Relaxed structures: ScInSi2O7

One point defect at a time was put into ScInSi2O7: Si vacancy; In interstitial. The perfect cell has 33 atoms. Its lattice was held, and the atoms relaxed.

A neutral Si vacancy in ScInSi2O7 (C2), 33-atom cell, spin-polarized, relaxed in PBEsol (VASP):
32
Lattice="-5.5326 0 -4.6068 -4.3232 -4.2911 4.5983 -4.3232 4.2911 4.5983" pbc="T T T"
O -5.949 0.982 -2.699
Si -7.274 0.309 -2.054
O -6.794 -1.055 -1.27
O -3.769 -0.03 -1.258
O -7.993 1.357 -0.976
Sc -6.32 -2.667 -0.083
O -8.273 -2.236 -0.096
Sc -3.521 1.556 0.062
In -6.62 2.624 0.111
O -5.095 -1.525 1.107
O -5.316 1.172 1.078
O -8.48 2.406 1.067
O -9.564 -0.121 1.368
O -2.845 0.028 1.387
Si -5.535 -0.205 1.967
O -7.129 -0.386 2.219
Si -8.643 -0.141 2.722
O -11.343 0.004 3.342
O -4.833 -0.172 3.44
O -8.789 1.225 3.603
O -5.598 2.891 3.591
O -6.009 -3.013 3.668
O -9.031 -1.402 3.7
Sc -4.398 1.458 4.608
In -7.545 2.639 4.622
In -4.728 -1.862 4.935
O -6.266 1.328 5.643
O -6.697 -1.304 5.687
O -10.516 0.033 5.906
Si -6.721 0.065 6.586
O -8.223 0.32 7.116
Si -9.793 0.017 7.365

A neutral In interstitial in ScInSi2O7 (C2), 33-atom cell, spin-polarized, relaxed in PBEsol (VASP):
34
Lattice="-5.5326 0 -4.6068 -4.3232 -4.2911 4.5983 -4.3232 4.2911 4.5983" pbc="T T T"
Si -4.528 -0.142 -2.66
O -6.114 -0.124 -2.291
Si -7.677 -0.161 -1.838
O -3.756 -0.006 -1.241
O -7.828 -1.522 -0.968
O -8.148 1.107 -0.942
Sc -6.522 -2.782 0.093
In -6.702 2.325 0.456
O -8.402 -3.183 0.993
O -5.397 -1.308 1.024
O -8.665 2.755 1.121
O -4.904 1.426 1.218
O -2.954 -0.087 1.371
O -9.431 0.049 1.358
Si -5.434 0.045 1.914
O -6.995 0.657 2.009
In -10.402 -1.858 2.498
Si -8.439 0.227 2.638
O -11.318 0.147 3.297
O -8.261 -1.187 3.381
O -4.966 -0.155 3.45
O -5.897 -2.965 3.734
O -8.941 1.374 3.683
O -5.545 2.953 3.653
In -4.21 -1.9 4.426
Sc -4.403 1.508 4.6
In -7.626 2.675 4.619
Sc -7.625 -2.554 4.665
O -6.3 1.389 5.57
O -6.797 -1.214 5.905
O -10.387 -0.075 5.94
Si -6.764 0.239 6.617
O -8.225 0.628 7.209
Si -9.751 0.052 7.426
